Relaxed structures: In6GaN7

The amount of As in In6GaN7 was varied, by putting it in place of one N atom (site 1 of 4) in cells of 28 and 14 atoms. In each cell the atoms and the lattice relaxed.

In6GaN7 (I-4m2), relaxed in r2SCAN+rVV10:
{"group": "I-4m2", "cell": {"a": 3.467, "c": 34.528}, "sites": [["Ga", "2b", 0, 0, 0.5], ["In", "4e", 0, 0, 0.0656], ["In", "4e", 0, 0, 0.2131], ["In", "4e", 0, 0, 0.3606], ["N", "2c", 0, 0.5, 0.25], ["N", "4f", 0, 0.5, 0.1025], ["N", "4f", 0, 0.5, 0.5286], ["N", "4f", 0, 0.5, 0.6762]]}

In6GaN7 (I-4m2), relaxed in CAM-B3LYP+SOC:
{"group": "I-4m2", "cell": {"a": 3.462, "c": 34.545}, "sites": [["Ga", "2b", 0, 0, 0.5], ["In", "4e", 0, 0, 0.066], ["In", "4e", 0, 0, 0.2132], ["In", "4e", 0, 0, 0.3604], ["N", "2c", 0, 0.5, 0.25], ["N", "4f", 0, 0.5, 0.1028], ["N", "4f", 0, 0.5, 0.5291], ["N", "4f", 0, 0.5, 0.6764]]}

As substituting for N (site 1 of 4) in In6GaN7 (I-4m2), 7.14% As, relaxed in r2SCAN:
28
Lattice="3.5549 3.5242 0 3.5548 -3.5241 0 1.7775 1.7621 -17.5365" pbc="T T T"
N 5.332 0 -16.563
As 5.332 3.524 -16.504
In 5.332 -1.577 -14.979
In 5.332 1.577 -14.979
N 3.555 1.762 -13.727
N 7.11 1.762 -13.727
In 3.516 0 -12.462
In 3.594 3.524 -12.462
N 5.332 0 -11.258
N 5.332 3.524 -11.197
In 5.331 -1.748 -9.968
In 5.334 1.748 -9.968
N 3.555 -1.762 -8.729
N 3.555 1.762 -8.735
In 3.552 0.004 -7.473
In 3.558 3.521 -7.473
N 1.777 0 -6.233
N 5.332 0 -6.238
In 5.316 -1.761 -4.978
In 5.349 1.761 -4.978
N 3.555 1.762 -3.775
N 3.555 -1.762 -3.705
In 3.555 0.045 -2.484
In 3.555 3.48 -2.484
N 1.777 0 -1.233
N 5.332 0 -1.233
Ga 1.984 -1.762 -0.214
Ga 5.126 -1.762 -0.214

As substituting for N (site 1 of 4) in In6GaN7 (I-4m2), 7.14% As, relaxed in PBEsol:
28
Lattice="3.5481 3.5156 0 3.5481 -3.5156 0 1.774 1.7578 -17.4915" pbc="T T T"
N 5.322 0 -16.514
As 5.322 3.516 -16.465
In 5.322 -1.574 -14.937
In 5.322 1.574 -14.937
N 3.548 1.758 -13.69
N 7.096 1.758 -13.69
In 3.509 0 -12.429
In 3.588 3.515 -12.429
N 5.322 0 -11.23
N 5.322 3.516 -11.166
In 5.321 -1.743 -9.941
In 5.324 1.743 -9.941
N 3.548 -1.758 -8.707
N 3.548 1.758 -8.713
In 3.545 0.004 -7.454
In 3.551 3.512 -7.454
N 1.774 0 -6.218
N 5.322 0 -6.224
In 5.305 -1.757 -4.967
In 5.34 1.757 -4.967
N 3.548 1.758 -3.77
N 3.548 -1.758 -3.696
In 3.548 0.046 -2.48
In 3.548 3.47 -2.48
N 1.774 0 -1.231
N 5.322 0 -1.231
Ga 1.984 -1.758 -0.215
Ga 5.112 -1.758 -0.215

As substituting for N (site 1 of 4) in In6GaN7 (I-4m2), 7.14% As, relaxed in r2SCAN+rVV10:
28
Lattice="3.5454 3.5136 0 3.5453 -3.5135 0 1.7727 1.7568 -17.4855" pbc="T T T"
N 5.318 0 -16.515
As 5.318 3.514 -16.457
In 5.318 -1.57 -14.936
In 5.318 1.57 -14.936
N 3.545 1.757 -13.688
N 7.091 1.757 -13.687
In 3.506 0 -12.426
In 3.585 3.513 -12.426
N 5.318 0 -11.228
N 5.318 3.514 -11.163
In 5.316 -1.741 -9.938
In 5.32 1.741 -9.938
N 3.545 -1.757 -8.703
N 3.545 1.757 -8.71
In 3.542 0.004 -7.451
In 3.549 3.51 -7.451
N 1.773 0 -6.215
N 5.318 0 -6.221
In 5.3 -1.755 -4.963
In 5.335 1.755 -4.963
N 3.545 1.757 -3.766
N 3.545 -1.757 -3.693
In 3.545 0.045 -2.477
In 3.546 3.468 -2.477
N 1.773 0 -1.228
N 5.318 0 -1.229
Ga 1.979 -1.757 -0.214
Ga 5.112 -1.757 -0.214

As substituting for N (site 1 of 4) in In6GaN7 (I-4m2), 7.14% As, relaxed in HSE06:
28
Lattice="3.5449 3.5215 0 3.5448 -3.5214 0 1.7725 1.7607 -17.457" pbc="T T T"
N 5.317 0 -16.471
As 5.317 3.521 -16.425
In 5.317 -1.582 -14.913
In 5.317 1.582 -14.913
N 3.545 1.761 -13.658
N 7.09 1.761 -13.658
In 3.506 0 -12.407
In 3.584 3.521 -12.407
N 5.317 0 -11.203
N 5.317 3.521 -11.144
In 5.316 -1.747 -9.924
In 5.319 1.747 -9.924
N 3.545 -1.761 -8.689
N 3.545 1.761 -8.694
In 3.542 0.004 -7.441
In 3.548 3.518 -7.441
N 1.772 0 -6.207
N 5.317 0 -6.212
In 5.301 -1.76 -4.958
In 5.333 1.76 -4.958
N 3.545 1.761 -3.761
N 3.545 -1.761 -3.693
In 3.545 0.046 -2.476
In 3.545 3.476 -2.476
N 1.772 0 -1.235
N 5.317 0 -1.235
Ga 1.981 -1.761 -0.208
Ga 5.109 -1.761 -0.208

As substituting for N (site 1 of 4) in In6GaN7 (I-4m2), 7.14% As, relaxed in CAM-B3LYP+SOC:
28
Lattice="3.5386 3.5175 0 3.5386 -3.5175 0 1.7693 1.7588 -17.4634" pbc="T T T"
N 5.308 0 -16.473
As 5.308 3.518 -16.425
In 5.308 -1.586 -14.92
In 5.308 1.586 -14.92
N 3.539 1.759 -13.664
N 7.077 1.759 -13.664
In 3.502 0 -12.412
In 3.575 3.517 -12.412
N 5.308 0 -11.204
N 5.308 3.518 -11.152
In 5.307 -1.747 -9.929
In 5.309 1.747 -9.929
N 3.539 -1.759 -8.693
N 3.539 1.759 -8.698
In 3.536 0.003 -7.445
In 3.541 3.514 -7.445
N 1.769 0 -6.211
N 5.308 0 -6.215
In 5.294 -1.758 -4.962
In 5.322 1.758 -4.962
N 3.539 1.759 -3.76
N 3.539 -1.759 -3.699
In 3.538 0.042 -2.478
In 3.539 3.475 -2.478
N 1.769 0 -1.236
N 5.308 0 -1.236
Ga 1.97 -1.759 -0.201
Ga 5.107 -1.759 -0.201

As substituting for N (site 1 of 4) in In6GaN7 (I-4m2), 14.3% As, relaxed in r2SCAN:
14
Lattice="0 -3.5391 0 -3.6321 0 0 1.8161 -1.7696 -17.9337" pbc="T T T"
As -1.816 -3.539 -16.896
In -1.816 -1.77 -15.01
N 0 -1.77 -13.819
In 0 -3.539 -12.537
N -1.816 -3.539 -11.355
In -1.816 -1.77 -10.088
N 0 -1.77 -8.894
In 0 -3.539 -7.638
N -1.816 -3.539 -6.434
In -1.816 -1.77 -5.188
N 0 -1.77 -3.972
In 0 -3.539 -2.737
N -1.816 -3.539 -1.5
Ga -1.816 -1.77 -0.499

As substituting for N (site 1 of 4) in In6GaN7 (I-4m2), 14.3% As, relaxed in PBEsol:
14
Lattice="0 -3.5179 0 -3.6217 0 0 1.8108 -1.759 -17.9577" pbc="T T T"
As -1.811 -3.518 -16.917
In -1.811 -1.759 -15.016
N 0 -1.759 -13.834
In 0 -3.518 -12.547
N -1.811 -3.518 -11.369
In -1.811 -1.759 -10.097
N 0 -1.759 -8.907
In 0 -3.518 -7.648
N -1.811 -3.518 -6.446
In -1.811 -1.759 -5.198
N 0 -1.759 -3.983
In 0 -3.518 -2.746
N -1.811 -3.518 -1.506
Ga -1.811 -1.759 -0.51

As substituting for N (site 1 of 4) in In6GaN7 (I-4m2), 14.3% As, relaxed in r2SCAN+rVV10:
14
Lattice="0 -3.5266 0 -3.6227 0 0 1.8113 -1.7633 -17.8816" pbc="T T T"
As -1.811 -3.527 -16.848
In -1.811 -1.763 -14.965
N 0 -1.763 -13.779
In 0 -3.527 -12.499
N -1.811 -3.527 -11.322
In -1.811 -1.763 -10.057
N 0 -1.763 -8.869
In 0 -3.527 -7.615
N -1.811 -3.527 -6.416
In -1.811 -1.763 -5.173
N 0 -1.763 -3.962
In 0 -3.527 -2.729
N -1.811 -3.527 -1.496
Ga -1.811 -1.763 -0.5

As substituting for N (site 1 of 4) in In6GaN7 (I-4m2), 14.3% As, relaxed in HSE06:
14
Lattice="0 -3.5292 0 -3.6205 0 0 1.8103 -1.7646 -17.9244" pbc="T T T"
As -1.81 -3.529 -16.88
In -1.81 -1.765 -14.991
N 0 -1.765 -13.804
In 0 -3.529 -12.525
N -1.81 -3.529 -11.344
In -1.81 -1.765 -10.08
N 0 -1.765 -8.888
In 0 -3.529 -7.636
N -1.81 -3.529 -6.432
In -1.81 -1.765 -5.191
N 0 -1.765 -3.975
In 0 -3.529 -2.744
N -1.81 -3.529 -1.509
Ga -1.81 -1.765 -0.507
